Computed properties of Co3NiB4 (Pm)

Co3NiB4 was built from Fe3NiB4 (Pm; itself made from FeB by substitution) by replacing Fe by Co.

How was it computed?
We optimised the atoms and lattice with plane-wave PBE in VASP, keeping the symmetry. For comparison we relaxed it with the machine-learned potential SevenNet-l3i5.

Computing times, on virtual CPUs of a shared server
Method | k-points | One run
PBE (VASP) | 9×13×7 | 3.2 min on 2 CPUs
SevenNet-l3i5 | n/a | 1 s on 1 CPU
One run is the wall time to compute the 8-atom cell from scratch, at fixed geometry with those k-points, plus any analysis of its bands, orbitals and charges, which differs between methods.

The density of states is a broadened average over interpolated bands, and can be 20% or more from the value at the Fermi level itself. The properties listed below are for a state with no moment on Co or Ni.

What does the calculation predict?
Property | Method and value
Formation energy (eV/atom) | PBE gives −0.366, SevenNet-l3i5 gives −0.374
Volume per atom (Å³) | PBE gives 7.84, SevenNet-l3i5 gives 7.84
Bulk modulus (GPa) | SevenNet-l3i5 gives 315
Density of states at E_F (states/eV per atom) | PBE gives 0.39

It has no band gap in PBE, and the states at the Fermi level are mainly Co d.

What is known of its stability?
At 0 K, SevenNet-l3i5 finds no imaginary vibration in a supercell of 64 atoms.

Where are the atoms?
Monoclinic, Pm (No. 6), with a = 3.904 Å, b = 3.006 Å, c = 5.342 Å, β = 90.6°
B 1b (0.879, 1/2, 0.026), 1a (0.126, 0, 0.965), 1a (0.377, 0, 0.471), 1b (0.618, 1/2, 0.538)
Co 1b (0.378, 1/2, 0.180), 1a (0.623, 0, 0.823), 1b (0.120, 1/2, 0.677)
Ni 1a (0.879, 0, 0.322)